Relaxed structures from a DFT study of Na on Al's site in AlAs (F-43m)

They can include metastable forms and reference structures, such as a clean host or a free molecule. Learned potentials proposed many of the starting structures, and made any amorphous part.

A periodic cell (Al63As64Na), relaxed in r2SCAN:
128
Lattice="-11.3574 0 11.3574 0 11.3574 11.3574 -11.3574 11.3574 0" pbc="T T T"
Al -5.645 5.647 0.01
Al -8.453 8.465 0.021
Al -5.67 2.838 2.834
Al -8.511 5.665 2.845
Al -5.674 8.507 2.841
Al -2.869 0.044 2.874
Al -11.341 8.46 2.911
As -4.253 4.255 4.257
As -7.096 7.087 4.261
As -9.925 9.933 4.265
As -12.757 12.785 4.262
Al -5.679 0.031 5.683
Al -8.524 2.839 5.686
Al -11.349 5.644 5.716
Al -0.005 5.649 5.651
Al -5.676 5.668 5.68
Al -14.187 8.512 5.697
Al -8.516 8.506 5.684
Al -2.838 8.505 5.676
Al -11.354 11.346 5.678
Al -5.674 11.341 5.684
Al -14.188 14.195 5.674
Al -8.509 14.181 5.676
As -7.1 4.255 7.103
As -9.933 7.088 7.107
As -4.257 7.086 7.1
As -12.77 9.934 7.109
As -7.096 9.923 7.1
As -15.611 12.784 7.106
As -9.933 12.767 7.101
As -12.773 15.608 7.098
Al -8.489 0.047 8.491
Al -14.192 5.664 8.526
Al -8.529 5.658 8.532
Al -17.018 8.513 8.531
Al -11.354 8.504 8.527
Al -5.681 8.506 8.519
Al -0.017 8.462 8.452
Al -8.513 11.345 8.518
Al -14.192 11.356 8.523
Al -17.041 14.196 8.528
Al -11.352 14.189 8.515
Al -5.666 14.179 8.517
Al -14.199 17.021 8.514
Al -8.507 17.018 8.512
As -9.94 4.229 9.943
As -12.771 7.085 9.944
As -7.104 7.087 9.937
As -15.606 9.936 9.945
As -9.937 9.932 9.941
As -4.261 9.932 9.927
As -12.773 12.777 9.942
As -7.095 12.766 9.938
As -15.615 15.609 9.942
As -9.932 15.611 9.937
As -12.778 18.443 9.938
As -18.454 12.785 9.959
Al -2.903 8.464 11.342
Al -11.354 5.649 11.361
Al -5.709 5.645 11.352
Al -14.188 8.505 11.36
Al -8.522 8.504 11.359
Al -17.038 11.347 11.363
Al -5.673 11.344 11.358
Al -11.355 11.35 11.36
Al -19.907 14.17 11.413
Al -14.199 14.188 11.363
Al -8.51 14.188 11.356
Al -11.357 17.023 11.36
Na -11.349 22.357 11.378
As -12.77 4.229 12.777
As -15.607 7.09 12.781
As -9.938 7.085 12.778
As -18.451 9.935 12.792
As -12.774 9.932 12.778
As -7.104 9.934 12.775
As -21.27 12.763 12.805
As -15.614 12.767 12.783
As -9.938 12.777 12.777
As -4.258 12.784 12.761
As -18.458 15.601 12.789
As -12.779 15.61 12.783
As -7.095 15.61 12.777
As -15.662 18.399 12.791
As -9.937 18.443 12.782
As -13.033 21.024 13.04
Al -14.182 5.659 14.185
Al -11.355 8.505 14.192
Al -5.691 8.513 14.192
Al -14.197 11.344 14.202
Al -19.877 11.4 14.197
Al -8.519 11.356 14.196
Al -22.656 14.172 14.169
Al -17.041 14.18 14.206
Al -11.359 14.187 14.204
Al -19.876 17.024 14.199
Al -14.204 17.017 14.21
As -12.777 7.089 15.61
As -15.615 9.923 15.618
As -9.94 9.935 15.61
As -18.435 12.757 15.638
As -12.779 12.767 15.62
As -7.102 12.784 15.614
As -21.285 15.602 15.619
As -15.619 15.596 15.626
As -9.939 15.611 15.618
As -18.453 18.444 15.619
As -15.64 21.274 15.645
As -12.787 18.397 15.67
Al -8.526 8.512 17.022
Al -11.358 11.344 17.041
Al -14.2 14.18 17.049
Al -17.033 17.026 17.041
As -15.627 12.755 18.445
As -21.281 18.401 18.412
As -18.433 21.269 18.437
As -12.789 9.932 18.452
As -9.955 12.784 18.455
As -18.446 15.597 18.456
As -12.782 15.599 18.464
As -15.613 18.443 18.462
Al -14.183 11.399 19.888
Al -11.411 14.167 19.913
As -21.039 21.028 21.038
As -12.783 12.751 21.285
As -15.608 15.598 21.295
As -18.408 18.402 21.287
Al -14.155 14.164 22.664

A periodic cell (Al26As27Na), relaxed in r2SCAN with forces of up to 0.15 eV/Å left:
54
Lattice="-8.5181 0 8.5181 0 8.5181 8.5181 -8.5181 8.5181 0" pbc="T T T"
Na -8.578 8.379 0.849
As -7.159 7.122 4.073
As -9.892 9.852 4.052
As -4.255 4.245 4.171
Al -2.809 2.761 5.498
Al -5.73 5.683 5.51
Al -8.527 8.494 5.596
Al -11.347 5.639 5.749
Al -14.284 8.492 5.847
Al -8.499 2.705 5.856
As -9.905 12.668 6.95
As -4.353 7.116 6.96
As -7.117 9.907 7.038
As -7.046 4.318 7.067
As -9.901 7.111 7.09
As -12.694 9.963 7.058
Al -2.905 5.597 8.118
Al -5.511 2.975 8.408
Al -8.484 5.691 8.52
Al -11.325 8.523 8.52
Al -5.713 8.494 8.487
Al -8.527 11.311 8.489
As -9.904 4.272 9.924
As -12.743 7.104 9.926
As -4.288 9.901 9.897
As -7.112 12.726 9.902
As -7.082 7.099 9.963
As -9.91 9.925 9.96
As -15.212 10.301 10.071
As -12.566 12.947 10.152
As -10.555 14.951 10.169
Al -8.407 2.934 11.331
Al -11.31 5.698 11.34
Al -14.073 8.586 11.344
Al -5.703 11.305 11.34
Al -3.018 8.416 11.37
Al -8.497 8.509 11.41
Al -8.577 13.988 11.389
Al -11.258 11.294 11.479
Al -14.216 14.263 11.469
As -9.912 7.094 12.817
As -7.079 9.919 12.837
As -12.701 9.917 12.868
As -15.596 12.818 12.858
As -9.882 12.673 12.959
As -12.833 15.628 12.956
Al -14.157 11.36 14.216
Al -11.234 8.575 14.291
Al -16.948 14.27 14.271
As -12.758 12.75 15.672
As -9.84 9.832 15.823
As -15.679 15.649 15.801
Al -11.308 11.313 17.023
Al -14.198 14.199 17.019

A periodic cell (Al26As27Na, charge +1, net moment 1 μB), relaxed in r2SCAN with forces of up to 0.12 eV/Å left:
54
Lattice="-8.5181 0 8.5181 0 8.5181 8.5181 -8.5181 8.5181 0" pbc="T T T"
Al -5.711 2.957 2.786
Al -2.925 0.188 2.86
Al -8.544 5.669 2.927
As -4.279 4.346 4.217
As -7.122 7.166 4.236
As -9.955 10.023 4.261
Al -5.628 0.186 5.566
Al -2.846 2.961 5.649
Al -5.699 5.743 5.648
Al -11.323 5.68 5.685
Al -8.536 8.577 5.656
As -7.117 4.313 7.053
As -9.943 7.151 7.069
As -4.291 7.167 7.07
As -12.75 10.022 7.059
As -7.121 10.007 7.068
As -9.929 12.891 7.08
Al -5.72 2.876 8.447
Al -14.085 5.67 8.47
Al -8.532 5.713 8.484
Al -2.944 5.705 8.474
Al -11.354 8.575 8.478
Al -5.707 8.574 8.486
Al -8.531 11.43 8.481
Na -8.31 16.462 8.692
As -9.963 4.313 9.898
As -7.119 7.149 9.889
As -12.776 7.168 9.893
As -9.941 10.005 9.893
As -4.313 10.029 9.892
As -12.823 12.759 9.922
As -7.137 12.902 9.875
As -15.544 10.058 9.988
As -10.319 15.403 10.275
Al -8.563 2.878 11.293
Al -11.366 5.744 11.317
Al -5.73 5.7 11.279
Al -8.524 8.569 11.305
Al -11.37 11.374 11.348
Al -14.178 8.58 11.355
As -9.944 7.17 12.726
As -7.121 10.025 12.701
As -15.604 12.758 12.705
As -12.782 15.569 12.742
As -12.742 9.948 12.787
As -9.942 12.722 12.824
Al -8.534 5.703 14.064
Al -11.289 8.596 14.246
Al -14.18 11.374 14.16
Al -8.547 11.306 14.268
As -15.25 15.4 15.204
As -12.704 12.724 15.586
As -9.804 9.828 15.726
Al -11.263 11.306 16.984

A periodic cell (Al26As27Na, charge +1, net moment 1 μB), relaxed in r2SCAN:
54
Lattice="-8.5181 0 8.5181 0 8.5181 8.5181 -8.5181 8.5181 0" pbc="T T T"
Al -5.698 2.957 2.831
Al -2.915 0.199 2.913
Al -8.532 5.667 2.974
As -4.263 4.342 4.264
As -7.111 7.155 4.283
As -9.939 10.023 4.312
Al -5.6 0.179 5.6
Al -2.83 2.962 5.702
Al -11.311 5.66 5.727
Al -5.689 5.734 5.697
Al -8.529 8.56 5.702
Al -8.527 2.792 5.771
As -7.105 4.296 7.095
As -9.935 7.134 7.112
As -4.276 7.162 7.114
As -12.738 10.014 7.104
As -7.113 9.995 7.113
As -9.91 12.9 7.135
Al -11.274 2.802 8.516
Al -5.752 2.821 8.504
Al -14.077 5.668 8.515
Al -8.523 5.696 8.524
Al -2.956 5.682 8.533
Al -11.345 8.561 8.519
Al -5.7 8.562 8.53
Al -8.52 11.422 8.527
Na -8.474 16.396 8.555
As -9.952 4.3 9.944
As -7.112 7.135 9.933
As -12.767 7.156 9.934
As -15.647 9.936 9.923
As -9.931 9.993 9.934
As -4.307 10.024 9.935
As -7.13 12.9 9.919
As -12.838 12.717 9.95
As -10.339 15.385 10.353
Al -8.538 2.828 11.296
Al -5.729 5.666 11.312
Al -14.218 8.575 11.346
Al -8.514 8.561 11.346
Al -11.353 5.737 11.357
Al -11.373 11.354 11.384
As -7.102 10.014 12.739
As -15.612 12.724 12.726
As -9.933 7.162 12.769
As -12.773 9.93 12.795
As -12.767 15.537 12.768
As -9.939 12.707 12.852
Al -8.514 5.682 14.086
Al -14.182 11.359 14.191
Al -11.312 8.59 14.252
As -15.214 15.381 15.222
As -12.712 12.717 15.618
As -9.856 9.877 15.71

A periodic cell (Al26As27Na, charge +2, net moment 2 μB), relaxed in HSE06:
54
Lattice="-8.5181 0 8.5181 0 8.5181 8.5181 -8.5181 8.5181 0" pbc="T T T"
Al -5.806 5.737 0.097
Al -5.472 2.813 2.796
Al -0.033 2.813 2.781
Al -5.832 8.44 2.758
Al -11.317 8.515 2.93
Al -8.39 5.428 3.101
As -4.152 4.26 4.267
As -9.879 9.931 4.285
As -7.078 7.028 4.363
Al -8.044 2.856 5.672
Al -5.479 5.731 5.704
Al -14.151 8.515 5.738
Al -8.507 8.493 5.723
Al -11.294 11.345 5.702
Al -5.782 11.372 5.656
Al -11.462 5.704 5.802
As -9.941 7.09 7.119
As -4.068 7.204 7.125
As -12.726 9.939 7.111
As -7.087 9.922 7.126
As -9.884 12.767 7.122
As -6.925 4.374 7.151
Na -0.83 8.595 8.321
Al -11.401 3.072 8.415
Al -8.478 5.716 8.521
Al -11.36 8.496 8.545
Al -5.599 8.546 8.506
Al -14.184 11.287 8.525
Al -11.343 14.104 8.531
Al -8.506 11.324 8.55
As -4.052 9.92 9.84
As -9.915 4.303 9.904
As -7.04 7.139 9.911
As -15.69 9.894 9.853
As -12.803 7.096 9.951
As -9.94 9.926 9.954
As -7.073 12.678 10.025
As -12.82 12.754 9.962
As -10.09 15.182 10.369
Al -11.33 5.707 11.338
Al -8.479 8.525 11.332
Al -11.473 11.241 11.323
Al -5.714 5.676 11.358
As -9.912 7.139 12.748
As -13.008 9.92 12.669
As -6.917 9.886 12.681
As -15.686 12.793 12.737
As -12.795 15.589 12.787
As -10.18 12.461 13.088
Al -11.428 8.615 13.952
Al -8.542 5.713 14.205
As -10.232 10.634 14.901
As -12.993 12.864 15.636
As -15.634 15.652 15.625

A periodic cell (Al26As27Na, charge +1, net moment 1 μB), relaxed in HSE06:
54
Lattice="-8.5181 0 8.5181 0 8.5181 8.5181 -8.5181 8.5181 0" pbc="T T T"
Al -5.766 5.72 0.109
Al -5.885 8.519 2.703
Al -5.478 2.808 2.804
Al -11.287 8.466 2.922
Al -8.381 5.511 3.032
As -4.168 4.269 4.277
As -7.052 7.056 4.348
As -9.882 9.937 4.277
Al -8.083 2.887 5.673
Al -5.497 5.74 5.723
Al -0.037 5.671 5.67
Al -14.149 8.543 5.741
Al -8.505 8.498 5.709
Al -11.299 11.345 5.704
Al -5.758 11.373 5.66
Al -11.445 5.709 5.788
As -9.939 7.101 7.122
As -7.083 9.924 7.125
As -12.748 9.972 7.135
As -9.91 12.774 7.142
As -6.925 4.364 7.171
As -4.07 7.188 7.15
Na -0.782 8.523 8.255
Al -11.371 3.041 8.44
Al -8.482 5.715 8.525
Al -11.372 8.505 8.537
Al -5.6 8.546 8.516
Al -8.506 11.331 8.545
Al -14.25 11.257 8.608
Al -11.35 14.103 8.61
As -15.821 9.823 9.742
As -9.898 4.297 9.93
As -7.046 7.139 9.925
As -4.053 9.908 9.866
As -12.807 7.12 9.97
As -9.947 9.934 9.954
As -12.858 12.74 9.956
As -7.061 12.679 10.019
As -10.012 15.231 10.309
Al -11.333 5.707 11.342
Al -8.487 8.532 11.338
Al -17.001 11.289 11.275
Al -11.472 11.272 11.328
Al -5.709 5.674 11.377
As -13.002 9.92 12.657
As -6.94 9.904 12.697
As -15.683 12.777 12.74
As -9.919 7.142 12.761
As -12.805 15.609 12.808
As -10.141 12.498 13.061
Al -11.446 8.614 13.976
As -10.239 10.608 14.928
As -12.952 12.854 15.646
As -15.578 15.571 15.563

A periodic cell (Al26As27Na), relaxed in HSE06:
54
Lattice="-8.5181 0 8.5181 0 8.5181 8.5181 -8.5181 8.5181 0" pbc="T T T"
Al -5.713 2.987 2.805
Al -2.927 0.25 2.922
Al -8.563 5.683 2.98
As -4.259 4.34 4.259
As -7.099 7.155 4.273
As -9.924 10.04 4.323
Al -5.592 0.251 5.595
Al -2.803 2.99 5.714
Al -11.308 5.629 5.729
Al -5.703 5.714 5.701
Al -8.526 8.546 5.698
As -7.099 4.248 7.098
As -9.927 7.112 7.11
As -4.277 7.154 7.097
As -12.711 10.042 7.116
As -7.112 9.994 7.107
As -9.893 12.95 7.142
Al -14.058 5.684 8.476
Al -8.518 5.655 8.518
Al -11.336 8.547 8.514
Al -5.701 8.547 8.522
Al -8.519 11.432 8.517
Na -8.509 16.265 8.527
Al -2.979 5.687 8.563
Al -14.3 11.276 8.563
As -15.719 9.795 9.835
As -9.937 4.248 9.938
As -7.109 7.112 9.926
As -12.761 7.154 9.938
As -9.925 9.994 9.927
As -4.327 10.041 9.918
As -12.847 12.694 9.927
As -7.142 12.945 9.895
As -10.39 15.418 10.393
Al -5.727 5.631 11.308
Al -11.333 5.714 11.335
Al -8.511 8.546 11.336
Al -14.238 8.605 11.316
Al -16.99 11.275 11.254
Al -11.376 11.355 11.38
As -7.114 10.039 12.711
As -15.627 12.694 12.705
As -9.937 7.155 12.761
As -12.775 9.916 12.779
As -12.777 15.523 12.778
As -9.923 12.694 12.851
Al -8.47 5.686 14.055
Al -11.313 8.604 14.242
Al -14.175 11.355 14.177
Al -8.563 11.271 14.304
As -15.161 15.417 15.163
As -12.705 12.694 15.631
As -9.83 9.789 15.724
Al -11.25 11.272 16.991

A periodic cell (Al26As27Na, charge -1, net moment 1 μB), relaxed in HSE06:
54
Lattice="-8.5181 0 8.5181 0 8.5181 8.5181 -8.5181 8.5181 0" pbc="T T T"
Al -5.684 2.882 2.834
Al -2.871 0.081 2.869
Al -8.526 5.661 2.912
As -4.258 4.304 4.257
As -7.091 7.137 4.256
As -9.926 9.991 4.262
Al -5.649 0.075 5.65
Al -2.834 2.883 5.684
Al -11.346 5.673 5.69
Al -5.696 5.703 5.692
Al -8.522 8.541 5.675
As -7.101 4.258 7.1
As -9.933 7.118 7.101
As -4.26 7.135 7.087
As -12.772 9.989 7.109
As -7.094 9.971 7.093
As -9.93 12.832 7.103
Al -14.127 5.667 8.505
Al -8.517 5.674 8.519
Al -2.912 5.664 8.525
Al -11.359 8.54 8.514
Al -5.676 8.539 8.521
Al -8.518 11.387 8.517
Na -8.521 16.626 8.535
Al -14.256 11.327 8.57
As -9.935 4.258 9.936
As -12.779 7.136 9.945
As -7.101 7.118 9.934
As -15.646 9.916 9.908
As -9.94 9.97 9.941
As -4.265 9.991 9.924
As -12.813 12.75 9.931
As -7.104 12.83 9.929
As -10.192 15.415 10.193
Al -11.34 5.705 11.34
Al -5.687 5.675 11.348
Al -14.228 8.605 11.324
Al -16.98 11.33 11.298
Al -8.514 8.539 11.36
Al -11.375 11.37 11.38
As -15.622 12.753 12.74
As -9.945 7.135 12.778
As -12.775 9.923 12.779
As -7.109 9.987 12.772
As -9.927 12.749 12.818
As -12.774 15.62 12.777
Al -8.503 5.669 14.128
Al -11.322 8.603 14.231
Al -14.174 11.372 14.177
Al -8.57 11.322 14.26
As -15.376 15.432 15.378
As -12.737 12.751 15.627
As -9.903 9.908 15.651
Al -11.294 11.325 16.982

A periodic cell (Al26As27Na, charge -2), relaxed in HSE06:
54
Lattice="-8.5181 0 8.5181 0 8.5181 8.5181 -8.5181 8.5181 0" pbc="T T T"
As -7.102 7.104 4.241
As -9.945 9.945 4.247
As -4.261 4.276 4.258
Al -5.688 5.696 5.685
Al -8.521 8.52 5.663
Al -11.353 11.363 5.682
As -7.095 4.253 7.095
As -9.939 7.1 7.096
As -4.245 7.103 7.101
As -12.788 9.946 7.09
As -7.101 9.939 7.1
As -9.939 12.799 7.097
Al -8.517 5.667 8.517
Al -11.372 8.521 8.514
Al -5.665 8.519 8.521
Al -8.518 11.375 8.517
Na -8.514 17.009 8.533
Al -14.204 11.351 8.559
Al -11.357 14.199 8.568
As -9.939 4.255 9.94
As -12.792 7.104 9.933
As -7.096 7.099 9.941
As -9.934 9.939 9.935
As -4.249 9.944 9.945
As -12.78 12.769 9.929
As -7.099 12.801 9.936
As -15.539 10.03 10.015
As -10.034 15.534 10.03
Al -11.35 5.696 11.349
Al -14.208 8.571 11.345
Al -8.514 8.52 11.373
Al -16.993 11.351 11.35
Al -11.365 11.356 11.368
Al -5.685 11.362 11.35
Al -14.191 14.179 11.364
Al -8.571 14.201 11.355
Al -11.36 16.99 11.36
As -9.934 7.103 12.792
As -12.774 9.923 12.78
As -7.09 9.945 12.788
As -15.625 12.77 12.776
As -9.926 12.767 12.783
As -12.777 15.617 12.779
Al -11.341 8.569 14.213
Al -8.56 11.345 14.208
Al -14.185 11.357 14.189
Al -16.984 14.202 14.2
Al -11.361 14.178 14.192
Al -14.195 16.99 14.195
As -10.006 10.02 15.548
As -15.527 15.54 15.526
As -12.77 12.768 15.628
Al -11.345 11.347 16.995
Al -14.198 14.202 16.983

A periodic cell (Al26As27Na, charge -1, net moment 1 μB), relaxed in HSE06:
54
Lattice="-8.5181 0 8.5181 0 8.5181 8.5181 -8.5181 8.5181 0" pbc="T T T"
Al -5.676 2.864 2.834
Al -2.872 0.083 2.873
Al -8.479 5.629 2.908
As -4.242 4.293 4.242
As -7.077 7.13 4.25
As -9.912 9.985 4.253
Al -5.674 0.01 5.676
Al -2.833 2.864 5.676
Al -11.341 5.677 5.68
Al -5.677 5.69 5.676
Al -8.513 8.532 5.668
As -7.092 4.266 7.093
As -9.925 7.115 7.094
As -4.251 7.129 7.075
As -12.77 9.96 7.091
As -7.089 9.962 7.089
As -9.915 12.811 7.079
Al -2.903 5.634 8.477
Al -8.514 5.675 8.517
Al -11.359 8.527 8.512
Al -5.667 8.532 8.513
Al -14.232 11.328 8.542
Al -8.513 11.379 8.513
Na -8.634 16.784 8.642
As -9.934 4.261 9.934
As -12.785 7.122 9.932
As -7.091 7.115 9.927
As -9.927 9.952 9.93
As -4.254 9.985 9.914
As -12.798 12.753 9.927
As -7.08 12.81 9.916
As -15.601 9.967 9.951
As -10.226 15.338 10.23
Al -11.335 5.714 11.335
Al -5.676 5.68 11.345
Al -14.203 8.595 11.325
Al -16.97 11.363 11.317
Al -8.51 8.526 11.362
Al -11.355 11.358 11.362
As -9.932 7.122 12.785
As -12.768 9.937 12.772
As -7.09 9.959 12.772
As -9.922 12.749 12.806
As -15.609 12.779 12.755
As -12.766 15.624 12.77
Al -11.321 8.596 14.207
Al -8.541 11.323 14.238
Al -14.173 11.376 14.177
Al -16.982 14.215 14.164
As -15.51 15.54 15.51
As -9.946 9.961 15.605
As -12.752 12.778 15.614
Al -11.313 11.358 16.972
Al -14.164 14.214 16.984

A periodic cell (Al26As27Na, charge +2), relaxed in HSE06:
54
Lattice="-8.5181 0 8.5181 0 8.5181 8.5181 -8.5181 8.5181 0" pbc="T T T"
Al -5.725 5.712 0.138
Al -5.893 8.506 2.689
Al -5.479 2.836 2.802
Al -11.295 8.567 2.927
Al -8.395 5.474 3.092
As -4.158 4.276 4.278
As -7.057 7.053 4.348
As -9.859 9.958 4.296
Al -8.064 2.881 5.682
Al -5.493 5.741 5.716
Al -0.036 5.682 5.661
Al -8.496 8.497 5.716
Al -14.112 8.611 5.725
Al -11.282 11.376 5.71
Al -5.765 11.37 5.659
Al -11.425 5.707 5.814
As -9.929 7.109 7.129
As -4.074 7.201 7.145
As -7.088 9.934 7.129
As -12.713 9.989 7.142
As -6.919 4.368 7.168
As -9.894 12.797 7.159
Na -0.855 8.441 8.264
Al -11.353 3.047 8.438
Al -8.475 5.717 8.521
Al -11.356 8.508 8.546
Al -5.608 8.55 8.509
Al -14.27 11.238 8.594
Al -8.505 11.335 8.554
Al -11.403 14.087 8.592
As -15.844 9.773 9.703
As -4.071 9.934 9.846
As -9.887 4.302 9.925
As -7.049 7.149 9.917
As -12.781 7.124 9.983
As -9.947 9.946 9.963
As -12.887 12.715 9.962
As -7.075 12.704 10.019
As -10.15 15.16 10.416
Al -8.484 2.766 11.251
Al -8.486 8.536 11.332
Al -11.489 11.262 11.332
Al -11.315 5.705 11.35
Al -5.732 5.675 11.356
As -13.023 9.913 12.652
As -6.936 9.913 12.677
As -15.679 12.767 12.728
As -9.91 7.155 12.762
As -12.778 15.571 12.783
As -10.167 12.489 13.07
Al -11.455 8.617 13.962
As -10.219 10.599 14.923
As -15.465 15.534 15.504
As -12.945 12.845 15.634

A periodic cell (Al26As27Na, charge +2, net moment 2 μB), relaxed in DD-RSH-CAM:
54
Lattice="-8.5181 0 8.5181 0 8.5181 8.5181 -8.5181 8.5181 0" pbc="T T T"
Al -5.81 5.739 0.099
Al -5.47 2.812 2.795
Al -0.033 2.811 2.779
Al -5.835 8.438 2.756
Al -11.314 8.514 2.928
Al -8.39 5.425 3.104
As -4.152 4.26 4.267
As -9.879 9.931 4.285
As -7.078 7.028 4.364
Al -8.042 2.855 5.673
Al -5.478 5.732 5.705
Al -14.153 8.515 5.74
Al -8.506 8.493 5.723
Al -11.293 11.345 5.702
Al -5.781 11.372 5.655
Al -11.462 5.703 5.8
As -9.941 7.09 7.119
As -4.067 7.206 7.126
As -12.725 9.939 7.111
As -7.086 9.922 7.126
As -9.883 12.767 7.122
As -6.924 4.376 7.152
Na -0.834 8.596 8.321
Al -11.398 3.07 8.414
Al -8.478 5.716 8.521
Al -11.36 8.496 8.545
Al -5.599 8.546 8.506
Al -14.186 11.286 8.525
Al -11.341 14.106 8.531
Al -8.506 11.324 8.55
As -15.695 9.89 9.849
As -4.05 9.919 9.839
As -9.915 4.303 9.904
As -7.04 7.139 9.911
As -12.803 7.096 9.951
As -9.94 9.926 9.954
As -7.074 12.677 10.026
As -12.821 12.754 9.96
As -10.085 15.183 10.368
Al -11.329 5.707 11.338
Al -8.479 8.525 11.332
Al -11.472 11.242 11.324
Al -5.714 5.676 11.358
As -9.912 7.138 12.748
As -13.01 9.919 12.667
As -6.916 9.886 12.679
As -15.688 12.793 12.736
As -12.795 15.591 12.786
As -10.179 12.459 13.089
Al -11.427 8.616 13.954
Al -8.541 5.714 14.206
As -10.231 10.633 14.901
As -12.994 12.865 15.637
As -15.639 15.657 15.63

A periodic cell (Al26As27Na, charge +1, net moment 1 μB), relaxed in DD-RSH-CAM:
54
Lattice="-8.5181 0 8.5181 0 8.5181 8.5181 -8.5181 8.5181 0" pbc="T T T"
Al -5.771 5.724 0.106
Al -5.888 8.517 2.7
Al -5.476 2.807 2.804
Al -11.285 8.468 2.922
Al -8.38 5.502 3.039
As -4.167 4.269 4.277
As -7.051 7.055 4.349
As -9.88 9.938 4.278
Al -8.083 2.886 5.673
Al -5.494 5.74 5.723
Al -0.034 5.675 5.673
Al -14.152 8.54 5.744
Al -8.504 8.498 5.71
Al -11.298 11.345 5.705
Al -5.758 11.374 5.659
Al -11.442 5.708 5.787
As -9.938 7.102 7.123
As -7.082 9.925 7.126
As -12.748 9.971 7.134
As -9.907 12.774 7.141
As -6.925 4.364 7.171
As -4.067 7.189 7.151
Na -0.798 8.52 8.254
Al -11.369 3.04 8.438
Al -8.481 5.715 8.525
Al -11.372 8.505 8.538
Al -5.599 8.546 8.517
Al -8.505 11.331 8.546
Al -14.252 11.254 8.606
Al -11.35 14.102 8.607
As -15.83 9.817 9.736
As -9.898 4.297 9.929
As -7.046 7.14 9.925
As -4.05 9.908 9.864
As -12.807 7.12 9.969
As -9.946 9.934 9.954
As -12.859 12.739 9.955
As -7.059 12.679 10.019
As -10.012 15.226 10.313
Al -11.332 5.708 11.342
Al -8.486 8.533 11.339
Al -17.002 11.29 11.274
Al -11.47 11.274 11.328
Al -5.708 5.675 11.377
As -13.004 9.92 12.655
As -6.938 9.903 12.696
As -15.683 12.779 12.739
As -9.918 7.143 12.761
As -12.804 15.609 12.807
As -10.139 12.501 13.058
Al -11.445 8.615 13.976
As -10.238 10.604 14.93
As -12.952 12.856 15.645
As -15.59 15.584 15.573

A periodic cell (Al26As27Na), relaxed in DD-RSH-CAM:
54
Lattice="-8.5181 0 8.5181 0 8.5181 8.5181 -8.5181 8.5181 0" pbc="T T T"
Al -5.714 2.988 2.805
Al -2.929 0.25 2.923
Al -8.562 5.684 2.979
As -4.259 4.341 4.259
As -7.099 7.156 4.273
As -9.924 10.041 4.323
Al -5.591 0.251 5.594
Al -2.803 2.991 5.715
Al -11.309 5.631 5.728
Al -5.703 5.714 5.7
Al -8.526 8.547 5.698
As -7.099 4.248 7.098
As -9.927 7.113 7.11
As -4.277 7.156 7.096
As -12.71 10.043 7.117
As -7.112 9.995 7.108
As -9.892 12.951 7.143
Al -14.058 5.685 8.477
Al -8.518 5.655 8.518
Al -11.336 8.547 8.513
Al -5.702 8.547 8.522
Al -8.519 11.433 8.517
Na -8.509 16.254 8.526
Al -2.978 5.688 8.562
Al -14.301 11.275 8.563
As -15.726 9.788 9.828
As -9.937 4.248 9.938
As -7.11 7.112 9.925
As -12.761 7.155 9.939
As -9.925 9.995 9.927
As -4.327 10.042 9.918
As -12.848 12.694 9.926
As -7.143 12.946 9.894
As -10.389 15.418 10.392
Al -5.725 5.633 11.31
Al -11.334 5.714 11.335
Al -8.511 8.547 11.336
Al -14.239 8.606 11.314
Al -16.99 11.273 11.253
Al -11.376 11.356 11.381
As -7.114 10.04 12.711
As -15.628 12.693 12.704
As -9.938 7.156 12.761
As -12.775 9.916 12.779
As -12.777 15.526 12.778
As -9.923 12.694 12.852
Al -8.47 5.687 14.056
Al -11.311 8.605 14.243
Al -14.175 11.356 14.177
Al -8.563 11.269 14.305
As -15.162 15.418 15.165
As -12.704 12.694 15.631
As -9.823 9.782 15.731
Al -11.249 11.27 16.991

A periodic cell (Al26As27Na, charge -1, net moment 1 μB), relaxed in DD-RSH-CAM:
54
Lattice="-8.5181 0 8.5181 0 8.5181 8.5181 -8.5181 8.5181 0" pbc="T T T"
Al -5.685 2.882 2.834
Al -2.871 0.082 2.869
Al -8.525 5.662 2.912
As -4.258 4.304 4.257
As -7.09 7.138 4.256
As -9.925 9.991 4.262
Al -5.649 0.077 5.65
Al -2.834 2.883 5.684
Al -11.347 5.674 5.689
Al -5.696 5.703 5.692
Al -8.522 8.541 5.675
As -7.101 4.258 7.1
As -9.933 7.118 7.101
As -4.26 7.136 7.087
As -12.772 9.99 7.11
As -7.094 9.971 7.093
As -9.93 12.832 7.104
Al -14.128 5.667 8.507
Al -8.517 5.674 8.519
Al -2.911 5.665 8.523
Al -11.359 8.54 8.514
Al -5.677 8.539 8.521
Al -8.518 11.386 8.517
Na -8.521 16.621 8.535
Al -14.257 11.326 8.57
As -9.935 4.258 9.936
As -12.779 7.137 9.945
As -7.101 7.117 9.934
As -15.651 9.911 9.903
As -9.941 9.971 9.941
As -4.265 9.991 9.923
As -12.813 12.75 9.929
As -7.105 12.83 9.929
As -10.191 15.416 10.192
Al -11.34 5.705 11.34
Al -5.686 5.676 11.349
Al -14.229 8.605 11.323
Al -16.98 11.329 11.297
Al -8.514 8.539 11.36
Al -11.375 11.37 11.38
As -15.624 12.754 12.74
As -9.945 7.136 12.778
As -12.775 9.921 12.779
As -7.109 9.988 12.772
As -9.926 12.749 12.819
As -12.775 15.623 12.777
Al -8.504 5.669 14.129
Al -11.32 8.603 14.232
Al -14.174 11.372 14.177
Al -8.57 11.321 14.261
As -15.377 15.432 15.378
As -12.737 12.751 15.628
As -9.898 9.904 15.656
Al -11.292 11.324 16.982
